HfV4Si3 (I4/mcm)

HfV4Si3 was built from TiV4Si3 (I4/mcm) by replacing Ti by Hf.

Method
VASP relaxed the cell in r2SCAN, with PBE PAW potentials (Si, V_sv, Hf_pv), a 500 eV cutoff, Gaussian smearing of 0.1 eV. That geometry also served for rVV10 (VASP). A copy was also relaxed with PBEsol (GPAW) and the machine-learned potential PET-OMAD-S.

Computing times, on virtual CPUs of a shared Intel Xeon server
Method | k-points | One run
r2SCAN (VASP) | 7×7×7 | not given
PBEsol (GPAW) | 7×7×7 | 3.9 min on 8 CPUs
rVV10 (VASP) | 7×7×7 | not given
PET-OMAD-S | n/a | under 1 s on 1 CPU
One run is the wall time to compute the 16-atom cell from scratch, at fixed geometry with those k-points, plus any analysis of its bands, orbitals and charges, which differs between methods.

The density of states is a broadened average over interpolated bands, and can be 20% or more from the value at the Fermi level itself.

Structure
Tetragonal, I4/mcm (No. 140), with a = 9.597 Å, c = 4.840 Å
Si 8h (0.176, 0.324, 0), 4a (0, 0, 1/4)
Hf 4b (0, 1/2, 1/4)
V 16k (0.218, 0.069, 0)

Properties
Method | Formation energy (eV/atom) | Volume per atom (Å³) | Bulk modulus (GPa) | Density of states within 0.4 eV of E_F (states/eV per atom)
r2SCAN | −0.451 | 13.93 | n/a | 0.75
PBEsol | −0.478 | 13.86 | n/a | 0.83
PET-OMAD-S | −0.491 | 13.79 | 171 | n/a
rVV10 | n/a | n/a | n/a | 0.82

It has no band gap in r2SCAN, and the states at the Fermi level are mainly V d.

Stability
At 0 K, PET-OMAD-S finds no imaginary vibration at the zone centre.